Relaxed structures: CaSnZnO3

Hydrostatic pressure was applied to CaSnZnO3. The atoms and the lattice relaxed at each pressure.

CaSnZnO3 (P4mm), at 1 GPa, relaxed in rev-vdW-DF2 (VASP):
{"group": "P4mm", "cell": {"a": 3.931, "c": 11.766}, "sites": [["Ca", "1b", 0.5, 0.5, 0.6147], ["Ca", "1b", 0.5, 0.5, 0.885], ["O", "2c", 0, 0.5, 0.3248], ["O", "2c", 0, 0.5, 0.7109], ["O", "2c", 0, 0.5, 0.9807], ["Sn", "1a", 0, 0, 0.0629], ["Sn", "1a", 0, 0, 0.4079], ["Zn", "1a", 0, 0, 0.7343], ["Zn", "1b", 0.5, 0.5, 0.2624]]}

CaSnZnO3 (P4mm), at 2 GPa, relaxed in rev-vdW-DF2 (VASP):
{"group": "P4mm", "cell": {"a": 3.923, "c": 11.535}, "sites": [["Ca", "1b", 0.5, 0.5, 0.611], ["Ca", "1b", 0.5, 0.5, 0.8842], ["O", "2c", 0, 0.5, 0.3253], ["O", "2c", 0, 0.5, 0.7099], ["O", "2c", 0, 0.5, 0.9826], ["Sn", "1a", 0, 0, 0.0659], ["Sn", "1a", 0, 0, 0.4097], ["Zn", "1a", 0, 0, 0.7332], ["Zn", "1b", 0.5, 0.5, 0.2604]]}

CaSnZnO3 (P4mm), at 4 GPa, relaxed in rev-vdW-DF2 (VASP):
{"group": "P4mm", "cell": {"a": 3.911, "c": 11.137}, "sites": [["Ca", "1b", 0.5, 0.5, 0.6048], ["Ca", "1b", 0.5, 0.5, 0.8831], ["O", "2c", 0, 0.5, 0.3257], ["O", "2c", 0, 0.5, 0.7085], ["O", "2c", 0, 0.5, 0.986], ["Sn", "1a", 0, 0, 0.0712], ["Sn", "1a", 0, 0, 0.4121], ["Zn", "1a", 0, 0, 0.7317], ["Zn", "1b", 0.5, 0.5, 0.2565]]}
